Computed properties of In3GaAl2N6 (P1)

This crystal was built from In3GaAl2N6 (Pm; itself made from InN by substitution) by rearranging the Al and Ga atoms into a pattern of space group P1.

Method
We optimised the atoms and lattice with plane-wave r2SCAN in VASP. We then ran the hybrid HSE06 (VASP) on the result.

Computing times, on virtual CPUs of a shared Intel Xeon server
Method | k-points | One run
r2SCAN (VASP) | 4×4×4 | 4.2 min on 16 CPUs
HSE06 (VASP) | 2×2×2 | 6.9 min on 16 CPUs
One run is the wall time to compute the 24-atom cell from scratch, at fixed geometry with those k-points, plus any analysis of its bands, orbitals and charges, which differs between methods.

Structure
The crystal is triclinic (P1). Its primitive cell in POSCAR format:
In3GaAl2N6
1.0
0.0005 -6.6175 0.0003
5.7954 -3.3092 0.0072
0.0097 3.3083 8.1161
N Al Ga In
12 4 2 6
Direct
0.1118 0.0276 0.2501
0.6129 0.0202 0.2468
0.1555 0.6454 0.9445
0.6427 0.6453 0.9429
0.621 0.8574 0.5993
0.12 0.8578 0.5982
0.1302 0.3083 0.5691
0.634 0.3075 0.5752
0.644 0.4717 0.2468
0.1344 0.4727 0.2537
0.093 0.2017 0.8875
0.5904 0.2091 0.8903
0.5084 0.4937 0.0093
0.9925 0.1718 0.6555
0.4916 0.1724 0.657
0.0024 0.327 0.333
0.0069 0.4944 0.0098
0.5029 0.3279 0.3324
0.9869 0.0138 0.9881
0.487 0.0127 0.9862
0.0137 0.6517 0.6779
0.512 0.6524 0.6777
0.5028 0.8278 0.3342
0.0029 0.8298 0.3345

Properties
Method | Band gap (eV) | Formation energy (eV/atom) | Volume per atom (Å³) | Harmonic-mean electron mass (m_e)
r2SCAN | 1.22 | −0.671 | 12.97 | 0.154
HSE06 | 1.95 | n/a | n/a | n/a

In r2SCAN the gap is direct in this ordered cell; the valence edge is mainly N p; the conduction edge is mainly N s and In s.

Stability
At 0 K, the machine-learned potential PET-MAD-S 1.6 finds no imaginary vibration at the zone centre.